Hexagonal Sr3Ca3Sn2Si from first principles

This crystal was derived from SrCaSn (P-62m) by replacing 33.3% of the Sn by Si in an ordered pattern.

The geometry is from r2SCAN (VASP, 450 eV cutoff) under symmetry constraints. Single-point runs followed with the hybrid HSE06 (VASP). Values from PBEsol (VASP) and the machine-learned potential PET-MAD-S 1.6 follow a separate relaxation.

Computing times, on virtual CPUs of a shared AMD EPYC server
Method | k-points | One run
r2SCAN (VASP) | 3×3×2 | 4.3 min on 4 CPUs
PBEsol (VASP) | 3×3×2 | 4.5 min on 2 CPUs
HSE06 (VASP) | 2×2×1 | 3.8 min on 4 CPUs
CAM-B3LYP (VASP) | 2×2×1 | 4.4 min on 4 CPUs
PET-MAD-S 1.6 | n/a | under 1 s on 1 CPU
One run is the wall time to compute the 18-atom cell from scratch, at fixed geometry with those k-points, plus any analysis of its bands, orbitals and charges, which differs between methods.

The crystal is hexagonal, P-62c (No. 190), with a = 8.308 Å, c = 10.110 Å. Its sites are Ca 6h (0.2497, 0.2678, 1/4); Sr 6g (0, 0.4242, 0); Sn 2a (0, 0, 0), 2d (2/3, 1/3, 1/4); Si 2c (1/3, 2/3, 1/4).

Method | Band gap (eV) | Formation energy (eV/atom) | Volume per atom (Å³) | Bulk modulus (GPa)
r2SCAN | 0.19 | −0.677 | 33.57 | n/a
HSE06 | 0.47 | n/a | n/a | n/a
PBEsol | 0.00 | −0.596 | 32.37 | n/a
PET-MAD-S 1.6 | n/a | −0.684 | 33.48 | 32

The r2SCAN gap is so narrow that the bands may be crossed or inverted. CAM-B3LYP typically makes a semiconductor's gap 2.5 eV too wide. The hybrid CAM-B3LYP in the program VASP disagrees on the band gap, giving 3.27 eV. GAM in the program VASP disagrees on the formation energy, giving −0.135 eV/atom.

At 0 K, PET-MAD-S 1.6 finds no imaginary vibration in a supercell of 72 atoms. Its r2SCAN energy of mixing from SrCaSn and SrCaSi in the P-62m structure is +6 meV/atom.